Relaxed structures: TeO2

In TeO2, one O atom in 16 (next to 1 Te) was replaced by P, As or Se. All runs used one cell of 24 atoms, in which the atoms and the lattice relaxed.

P substituting for O (next to 1 Te) in TeO2 (P212121), 1 in 16, spin-polarized, relaxed in HSE06:
24
Lattice="-4.5984 5.0879 -0.091 -4.4961 -5.0024 0.0828 4.5553 -0.1832 9.095" pbc="T T T"
O -3.348 -1.677 0.285
O -3.326 3.356 0.318
Te -5.095 -2.169 0.889
Te -5.05 2.814 0.853
P -3.248 -3.691 2.034
O -3.963 1.431 2.075
O -0.738 -1.187 2.42
O -5.33 -1.08 2.377
Te -4.118 0.26 3.511
Te 0.417 -0.054 3.802
O -5.811 0.634 4.248
O -1.311 0.631 4.198
O -3.548 1.743 4.852
O 0.994 1.518 5.055
Te -1.819 2.183 5.467
Te -1.77 -2.9 5.612
O -2.944 -1.487 6.694
O 1.647 -1.446 6.65
O -1.664 1.105 6.964
O -1.448 -3.934 7.109
Te 1.836 -0.364 8.136
Te -2.755 -0.318 8.122
O -1.017 -0.752 8.693
O 3.537 -0.874 8.768

P substituting for O (next to 1 Te) in TeO2 (P212121), 1 in 16, spin-polarized, relaxed in PBEsol:
24
Lattice="-4.4217 5.0908 -0.0917 -4.3318 -5.0136 0.0709 4.3972 -0.1758 8.7193" pbc="T T T"
O -3.197 -1.714 0.305
O -3.171 3.353 0.305
Te -5.012 -2.261 0.823
Te -4.946 2.733 0.78
P -3.077 -3.802 1.821
O -3.728 1.237 1.82
O -5.219 -1.252 2.404
O -0.77 -1.414 2.48
Te -3.874 0.175 3.373
Te 0.509 -0.137 3.667
O -1.265 0.599 4.005
O -5.615 0.614 4.07
O -3.418 1.784 4.618
O 0.933 1.565 4.834
Te -1.631 2.25 5.193
Te -1.627 -2.812 5.346
O -2.923 -1.328 6.255
O 1.557 -1.299 6.272
O -1.508 1.28 6.795
O -1.333 -3.757 6.933
Te 1.68 -0.29 7.839
Te -2.722 -0.243 7.792
O -0.934 -0.758 8.281
O 3.436 -0.795 8.464

P substituting for O (next to 1 Te) in TeO2 (P212121), 1 in 16, spin-polarized, relaxed in r2SCAN:
24
Lattice="-4.5456 5.0225 -0.0894 -4.4586 -4.9508 0.0859 4.5052 -0.1782 8.9697" pbc="T T T"
O -3.32 -1.665 0.288
O -3.29 3.318 0.306
Te -5.024 2.729 0.814
Te -5.083 -2.206 0.865
P -3.192 -3.699 1.995
O -3.87 1.331 2.006
O -0.777 -1.256 2.428
O -5.341 -1.137 2.381
Te -4.043 0.184 3.475
Te 0.445 -0.116 3.765
O -1.292 0.598 4.149
O -5.746 0.589 4.214
O -3.506 1.71 4.795
O 0.985 1.501 4.995
Te -1.76 2.199 5.373
Te -1.73 -2.825 5.522
O -2.975 -1.398 6.544
O 1.582 -1.364 6.524
O -1.58 1.167 6.913
O -1.401 -3.812 7.06
Te -2.762 -0.262 8.01
Te 1.767 -0.306 8.04
O -1.015 -0.745 8.56
O 3.486 -0.833 8.66

As substituting for O (next to 1 Te) in TeO2 (P212121), 1 in 16, spin-polarized, relaxed in HSE06:
24
Lattice="-4.6308 5.1261 -0.1198 -4.5124 -5.0279 0.1064 4.5848 -0.2327 9.161" pbc="T T T"
O -3.385 -1.673 0.262
O -3.338 3.422 0.323
Te -5.056 2.847 0.839
Te -5.144 -2.133 0.869
As -3.218 -3.652 2.084
O -3.987 1.478 2.091
O -5.381 -1.013 2.337
O -0.747 -1.194 2.428
Te -4.15 0.27 3.5
Te 0.405 -0.114 3.854
O -5.832 0.622 4.271
O -1.319 0.577 4.251
O -3.558 1.725 4.869
O 1.002 1.424 5.155
Te -1.83 2.141 5.498
Te -1.783 -2.979 5.691
O 1.693 -1.504 6.7
O -2.959 -1.558 6.77
O -1.704 1.067 7
O -1.424 -4.006 7.184
Te -2.767 -0.351 8.164
Te 1.872 -0.423 8.187
O -1.023 -0.773 8.727
O 3.562 -0.939 8.836

As substituting for O (next to 1 Te) in TeO2 (P212121), 1 in 16, spin-polarized, relaxed in PBEsol:
24
Lattice="-4.4636 5.1416 -0.1132 -4.3521 -5.046 0.0897 4.4313 -0.2199 8.7705" pbc="T T T"
O -3.238 -1.719 0.279
O -3.186 3.427 0.313
Te -5.07 -2.218 0.795
Te -4.95 2.77 0.77
O -3.759 1.279 1.823
As -3.07 -3.782 1.87
O -5.267 -1.186 2.365
O -0.769 -1.443 2.496
Te -3.923 0.193 3.364
Te 0.483 -0.199 3.73
O -5.652 0.613 4.091
O -1.285 0.552 4.051
O -3.436 1.788 4.623
O 0.933 1.486 4.931
Te -1.649 2.22 5.212
Te -1.654 -2.885 5.409
O -2.941 -1.388 6.309
O 1.63 -1.35 6.306
O -1.553 1.259 6.821
O -1.317 -3.816 6.997
Te -2.735 -0.263 7.815
Te 1.727 -0.349 7.88
O -0.94 -0.774 8.295
O 3.47 -0.848 8.529

As substituting for O (next to 1 Te) in TeO2 (P212121), 1 in 16, spin-polarized, relaxed in r2SCAN:
24
Lattice="-4.5795 5.0615 -0.1178 -4.4734 -4.9744 0.1089 4.5349 -0.2285 9.0264" pbc="T T T"
O -3.357 -1.667 0.259
O -3.303 3.382 0.308
Te -5.133 -2.17 0.84
Te -5.03 2.761 0.797
O -3.894 1.377 2.019
As -3.166 -3.657 2.051
O -5.388 -1.069 2.337
O -0.783 -1.265 2.434
Te -4.078 0.193 3.462
Te 0.43 -0.179 3.817
O -1.303 0.54 4.202
O -5.77 0.573 4.237
O -3.517 1.692 4.809
O 0.99 1.407 5.095
Te -1.771 2.159 5.396
Te -1.745 -2.901 5.592
O -2.989 -1.46 6.605
O 1.635 -1.417 6.561
O -1.617 1.139 6.947
O -1.378 -3.875 7.131
Te -2.772 -0.29 8.044
Te 1.805 -0.367 8.083
O -1.019 -0.767 8.583
O 3.514 -0.895 8.72

Se substituting for O (next to 1 Te) in TeO2 (P212121), 1 in 16, relaxed in HSE06:
24
Lattice="-4.6003 5.1649 -0.1529 -4.4955 -5.0771 0.0922 4.6075 -0.2444 9.134" pbc="T T T"
O -3.408 -1.653 0.219
O -3.332 3.37 0.226
Te -5.185 -2.04 0.766
Te -5.049 2.851 0.832
O -3.959 1.497 2.042
Se -3.26 -3.613 2.155
O -5.36 -0.963 2.262
O -0.694 -1.186 2.423
Te -4.076 0.264 3.438
Te 0.506 -0.107 3.81
O -1.229 0.496 4.282
O -5.729 0.559 4.284
O -3.464 1.73 4.779
O 1.044 1.287 5.28
Te -1.743 2.102 5.46
Te -1.746 -3.048 5.657
O 1.769 -1.494 6.625
O -2.943 -1.566 6.667
O -1.733 1.072 6.993
O -1.324 -3.989 7.198
Te -2.829 -0.39 8.089
Te 1.932 -0.427 8.121
O -1.046 -0.803 8.646
O 3.598 -0.991 8.78

Se substituting for O (next to 1 Te) in TeO2 (P212121), 1 in 16, relaxed in PBEsol:
24
Lattice="-4.4221 5.1659 -0.1406 -4.3253 -5.0814 0.093 4.4202 -0.2414 8.7864" pbc="T T T"
O -3.174 3.373 0.194
O -3.267 -1.693 0.251
Te -5.128 -2.125 0.713
Te -4.929 2.767 0.781
O -3.731 1.284 1.794
Se -3.106 -3.727 1.971
O -5.278 -1.129 2.307
O -0.681 -1.397 2.487
Te -3.867 0.166 3.322
Te 0.609 -0.182 3.732
O -1.184 0.459 4.129
O -5.551 0.545 4.159
O -3.347 1.761 4.562
O 0.979 1.359 5.11
Te -1.571 2.158 5.213
Te -1.603 -2.933 5.446
O -2.916 -1.407 6.257
O 1.634 -1.383 6.276
O -1.577 1.244 6.844
O -1.211 -3.799 7.06
Te -2.814 -0.287 7.775
Te 1.732 -0.39 7.853
O -0.987 -0.784 8.283
O 3.461 -0.929 8.489

Se substituting for O (next to 1 Te) in TeO2 (P212121), 1 in 16, relaxed in r2SCAN:
24
Lattice="-4.5503 5.0974 -0.152 -4.4499 -5.0132 0.1026 4.5483 -0.2512 9.0157" pbc="T T T"
O -3.379 -1.651 0.221
O -3.293 3.323 0.194
Te -5.182 -2.073 0.74
Te -5.016 2.766 0.792
O -3.867 1.4 1.976
Se -3.215 -3.592 2.147
O -5.378 -1.008 2.26
O -0.713 -1.238 2.423
Te -4.015 0.183 3.403
Te 0.534 -0.173 3.794
O -1.214 0.438 4.266
O -5.673 0.512 4.263
O -3.428 1.688 4.729
O 1.033 1.265 5.248
Te -1.688 2.109 5.372
Te -1.705 -2.965 5.582
O -2.969 -1.464 6.514
O 1.7 -1.432 6.505
O -1.646 1.139 6.957
O -1.277 -3.856 7.162
Te 1.852 -0.392 8.033
Te -2.83 -0.322 7.978
O -1.041 -0.8 8.514
O 3.539 -0.959 8.675
